Relaxed structures: FeRh4ZnIn2

In FeRh4ZnIn2, every In atom was replaced by Cd, Sn or Pb. Each began in the structure of FeRh4ZnIn2, and the atoms and the lattice relaxed within its symmetry.

FeRh4ZnIn2 (P4/mmm), spin-polarized, relaxed in rVV10 (our DFT code):
{"group": "P4/mmm", "cell": {"a": 4.454, "c": 6.302}, "sites": [["Fe", "1a", 0, 0, 0], ["In", "1b", 0, 0, 0.5], ["In", "1c", 0.5, 0.5, 0], ["Rh", "4i", 0, 0.5, 0.2475], ["Zn", "1d", 0.5, 0.5, 0.5]]}

FeRh4ZnCd2 (P4/mmm), spin-polarized, not the ground state, relaxed in rVV10 (our DFT code):
{"group": "P4/mmm", "cell": {"a": 4.444, "c": 6.298}, "sites": [["Cd", "1b", 0, 0, 0.5], ["Cd", "1c", 0.5, 0.5, 0], ["Fe", "1a", 0, 0, 0], ["Rh", "4i", 0, 0.5, 0.247], ["Zn", "1d", 0.5, 0.5, 0.5]]}

FeRh4ZnCd2 (P4/mmm), spin-polarized, not the ground state, relaxed in r2SCAN (our DFT code):
{"group": "P4/mmm", "cell": {"a": 4.375, "c": 6.198}, "sites": [["Cd", "1b", 0, 0, 0.5], ["Cd", "1c", 0.5, 0.5, 0], ["Fe", "1a", 0, 0, 0], ["Rh", "4i", 0, 0.5, 0.2479], ["Zn", "1d", 0.5, 0.5, 0.5]]}

FeRh4ZnSn2 (P4/mmm), spin-polarized, not the ground state, relaxed in rVV10 (our DFT code):
{"group": "P4/mmm", "cell": {"a": 4.269, "c": 6.886}, "sites": [["Fe", "1a", 0, 0, 0], ["Rh", "4i", 0, 0.5, 0.2473], ["Sn", "1b", 0, 0, 0.5], ["Sn", "1c", 0.5, 0.5, 0], ["Zn", "1d", 0.5, 0.5, 0.5]]}

FeRh4ZnSn2 (P4/mmm), spin-polarized, not the ground state, relaxed in r2SCAN (our DFT code):
{"group": "P4/mmm", "cell": {"a": 4.218, "c": 6.731}, "sites": [["Fe", "1a", 0, 0, 0], ["Rh", "4i", 0, 0.5, 0.2478], ["Sn", "1b", 0, 0, 0.5], ["Sn", "1c", 0.5, 0.5, 0], ["Zn", "1d", 0.5, 0.5, 0.5]]}

FeRh4ZnPb2 (P4/mmm), spin-polarized, relaxed in rVV10 (our DFT code):
{"group": "P4/mmm", "cell": {"a": 4.323, "c": 7.1}, "sites": [["Fe", "1a", 0, 0, 0], ["Pb", "1b", 0, 0, 0.5], ["Pb", "1c", 0.5, 0.5, 0], ["Rh", "4i", 0, 0.5, 0.246], ["Zn", "1d", 0.5, 0.5, 0.5]]}

FeRh4ZnPb2 (P4/mmm), spin-polarized, relaxed in r2SCAN (our DFT code):
{"group": "P4/mmm", "cell": {"a": 4.258, "c": 6.946}, "sites": [["Fe", "1a", 0, 0, 0], ["Pb", "1b", 0, 0, 0.5], ["Pb", "1c", 0.5, 0.5, 0], ["Rh", "4i", 0, 0.5, 0.2468], ["Zn", "1d", 0.5, 0.5, 0.5]]}

FeRh4ZnCd2 (P4/mmm), held on the lattice of FeRh4ZnIn2, spin-polarized, relaxed in PBEsol (VASP):
{"group": "P4/mmm", "cell": {"a": 4.36, "c": 6.175}, "sites": [["Cd", "1b", 0, 0, 0.5], ["Cd", "1c", 0.5, 0.5, 0], ["Fe", "1a", 0, 0, 0], ["Rh", "4i", 0, 0.5, 0.2472], ["Zn", "1d", 0.5, 0.5, 0.5]]}

FeRh4ZnCd2 (P4/mmm), held on the lattice of FeRh4ZnIn2, spin-polarized, relaxed in rVV10 (our DFT code):
{"group": "P4/mmm", "cell": {"a": 4.454, "c": 6.302}, "sites": [["Cd", "1b", 0, 0, 0.5], ["Cd", "1c", 0.5, 0.5, 0], ["Fe", "1a", 0, 0, 0], ["Rh", "4i", 0, 0.5, 0.247], ["Zn", "1d", 0.5, 0.5, 0.5]]}

FeRh4ZnCd2 (P4/mmm), held on the lattice of FeRh4ZnIn2, spin-polarized, relaxed in r2SCAN (our DFT code):
{"group": "P4/mmm", "cell": {"a": 4.385, "c": 6.199}, "sites": [["Cd", "1b", 0, 0, 0.5], ["Cd", "1c", 0.5, 0.5, 0], ["Fe", "1a", 0, 0, 0], ["Rh", "4i", 0, 0.5, 0.2479], ["Zn", "1d", 0.5, 0.5, 0.5]]}
